LuFeSi (Cmcm)

This crystal was built from ScFeSi (Pnma) by replacing Sc by Lu, then relaxing it anew from a structure of space group Cmcm.

Method
The geometry is from PBEsol (our DFT code, 420 eV cutoff) under symmetry constraints. Values from the hybrid HSE06 (our DFT code), the machine-learned potential PET-OMat-S and r2SCAN (our DFT code) follow a separate relaxation.

Computing times, on virtual CPUs of a shared AMD EPYC server
Method | k-points | One run
PBEsol (our DFT code) | 12×12×7 | 2 min on 1 CPU
r2SCAN (our DFT code) | 12×12×7 | 76 s on 2 CPUs
mBEEF (VASP) | 12×12×7 | not given
HSE06 (our DFT code) | 11×11×7 | 73 s on 16 CPUs
PET-OMat-S | n/a | under 1 s on 1 CPU
One run is the wall time to compute the 6-atom cell from scratch, at fixed geometry with those k-points, plus any analysis of its bands, orbitals and charges, which differs between methods.

HSE06 tends to make a metal's bands too wide and its moments too large, so a GGA is often nearer to measurement. The density of states is a broadened average over interpolated bands, and can be 20% or more from the value at the Fermi level itself. Bulk LuFeSi (Cmcm) was computed with parallel spins. At its relaxed geometry under PBEsol, the lower of two antiparallel starts ends within 15 meV per magnetic atom, so the true order is left open.

Structure
data_LuFeSi
_symmetry_space_group_name_H-M 'Cmcm'
_symmetry_Int_Tables_number 63
_cell_length_a 3.337
_cell_length_b 10.355
_cell_length_c 5.402
_cell_angle_alpha 90
_cell_angle_beta 90
_cell_angle_gamma 90
loop_
_atom_site_label
_atom_site_fract_x
_atom_site_fract_y
_atom_site_fract_z
Si1 0 0.5934 0.25
Lu1 0 0.3139 0.25
Fe1 0 0 0

Properties
Property | PBEsol | HSE06 | PET-OMat-S | r2SCAN
Formation energy (eV/atom) | −0.628 | n/a | −0.571 | n/a
Spin moment per atom (μB) | 0.26 | 0.81 | n/a | 0.54
Volume per atom (Å³) | 15.56 | n/a | 16.24 | n/a
Bulk modulus (GPa) | 132 | n/a | 116 | n/a
Density of states at E_F (states/eV per atom) | 0.79 | 0.45 | n/a | 0.79
Shear modulus (GPa) | 74 | n/a | 60 | n/a

It has no band gap in PBEsol. It has none in HSE06 either.

Stability
At 0 K, PBEsol finds no imaginary vibration at the zone centre. In PBEsol another structure, of space group P4/nmm, lies 78 meV/atom lower.